Relaxed structures: Bi4Sb2S3

In Bi4Sb2S3, every Bi atom was replaced by Y, In or La. Each began in the structure of Bi4Sb2S3, and the atoms and the lattice relaxed within its symmetry.

Bi4Sb2S3 (P-3m1), relaxed in r2SCAN+D3(BJ) (our DFT code):
{"group": "P-3m1", "cell": {"a": 4.229, "c": 16.477}, "sites": [["Bi", "2c", 0, 0, 0.345], ["Bi", "2d", "1/3", "2/3", 0.1071], ["S", "1a", 0, 0, 0], ["S", "2d", "1/3", "2/3", 0.4226], ["Sb", "2d", "1/3", "2/3", 0.7854]]}

Bi4Sb2S3 (P-3m1), relaxed in HSE06+D3(BJ) (our DFT code):
{"group": "P-3m1", "cell": {"a": 4.166, "c": 16.078}, "sites": [["Bi", "2c", 0, 0, 0.3479], ["Bi", "2d", "1/3", "2/3", 0.1074], ["S", "1a", 0, 0, 0], ["S", "2d", "1/3", "2/3", 0.4273], ["Sb", "2d", "1/3", "2/3", 0.7834]]}

Bi4Sb2S3 (P-3m1), relaxed in optB88-vdW (CP2K):
{"group": "P-3m1", "cell": {"a": 4.331, "c": 16.578}, "sites": [["Bi", "2c", 0, 0, 0.3507], ["Bi", "2d", "1/3", "2/3", 0.1086], ["S", "1a", 0, 0, 0], ["S", "2d", "1/3", "2/3", 0.43], ["Sb", "2d", "1/3", "2/3", 0.783]]}

Y4Sb2S3 (P-3m1), relaxed in rVV10 (our DFT code):
{"group": "P-3m1", "cell": {"a": 4.2, "c": 16.375}, "sites": [["S", "1a", 0, 0, 0], ["S", "2d", "1/3", "2/3", 0.4079], ["Sb", "2d", "1/3", "2/3", 0.7898], ["Y", "2c", 0, 0, 0.3401], ["Y", "2d", "1/3", "2/3", 0.1013]]}

Y4Sb2S3 (P-3m1), relaxed in HSE06+D3(BJ) (our DFT code):
{"group": "P-3m1", "cell": {"a": 4.121, "c": 15.884}, "sites": [["S", "1a", 0, 0, 0], ["S", "2d", "1/3", "2/3", 0.4098], ["Sb", "2d", "1/3", "2/3", 0.7893], ["Y", "2c", 0, 0, 0.3407], ["Y", "2d", "1/3", "2/3", 0.1021]]}

In4Sb2S3 (P-3m1), relaxed in rVV10 (our DFT code):
{"group": "P-3m1", "cell": {"a": 4.02, "c": 16.845}, "sites": [["In", "2c", 0, 0, 0.3503], ["In", "2d", "1/3", "2/3", 0.1017], ["S", "1a", 0, 0, 0], ["S", "2d", "1/3", "2/3", 0.4211], ["Sb", "2d", "1/3", "2/3", 0.7834]]}

In4Sb2S3 (P-3m1), relaxed in HSE06+D3(BJ) (our DFT code):
{"group": "P-3m1", "cell": {"a": 3.908, "c": 16.114}, "sites": [["In", "2c", 0, 0, 0.3463], ["In", "2d", "1/3", "2/3", 0.1026], ["S", "1a", 0, 0, 0], ["S", "2d", "1/3", "2/3", 0.4178], ["Sb", "2d", "1/3", "2/3", 0.7859]]}

La4Sb2S3 (P-3m1), relaxed in rVV10 (our DFT code):
{"group": "P-3m1", "cell": {"a": 4.51, "c": 16.563}, "sites": [["La", "2c", 0, 0, 0.3461], ["La", "2d", "1/3", "2/3", 0.1049], ["S", "1a", 0, 0, 0], ["S", "2d", "1/3", "2/3", 0.4098], ["Sb", "2d", "1/3", "2/3", 0.787]]}

La4Sb2S3 (P-3m1), relaxed in HSE06+D3(BJ) (our DFT code):
{"group": "P-3m1", "cell": {"a": 4.42, "c": 16.024}, "sites": [["La", "2c", 0, 0, 0.3476], ["La", "2d", "1/3", "2/3", 0.1054], ["S", "1a", 0, 0, 0], ["S", "2d", "1/3", "2/3", 0.4122], ["Sb", "2d", "1/3", "2/3", 0.7861]]}

La4Sb2S3 (P-3m1), relaxed in optB88-vdW (CP2K):
{"group": "P-3m1", "cell": {"a": 4.492, "c": 16.601}, "sites": [["La", "2c", 0, 0, 0.3448], ["La", "2d", "1/3", "2/3", 0.1048], ["S", "1a", 0, 0, 0], ["S", "2d", "1/3", "2/3", 0.4093], ["Sb", "2d", "1/3", "2/3", 0.7873]]}

Y4Sb2S3 (P-3m1), held on the lattice of Bi4Sb2S3, relaxed in r2SCAN+D3(BJ) (our DFT code):
{"group": "P-3m1", "cell": {"a": 4.23, "c": 16.477}, "sites": [["S", "1a", 0, 0, 0], ["S", "2d", "1/3", "2/3", 0.397], ["Sb", "2d", "1/3", "2/3", 0.7951], ["Y", "2c", 0, 0, 0.3323], ["Y", "2d", "1/3", "2/3", 0.1012]]}

Y4Sb2S3 (P-3m1), held on the lattice of Bi4Sb2S3, relaxed in rVV10 (our DFT code):
{"group": "P-3m1", "cell": {"a": 4.318, "c": 16.538}, "sites": [["S", "1a", 0, 0, 0], ["S", "2d", "1/3", "2/3", 0.3965], ["Sb", "2d", "1/3", "2/3", 0.7949], ["Y", "2c", 0, 0, 0.3336], ["Y", "2d", "1/3", "2/3", 0.1007]]}

Y4Sb2S3 (P-3m1), held on the lattice of Bi4Sb2S3, relaxed in HSE06+D3(BJ) (our DFT code):
{"group": "P-3m1", "cell": {"a": 4.167, "c": 16.075}, "sites": [["S", "1a", 0, 0, 0], ["S", "2d", "1/3", "2/3", 0.4043], ["Sb", "2d", "1/3", "2/3", 0.7918], ["Y", "2c", 0, 0, 0.3372], ["Y", "2d", "1/3", "2/3", 0.1021]]}
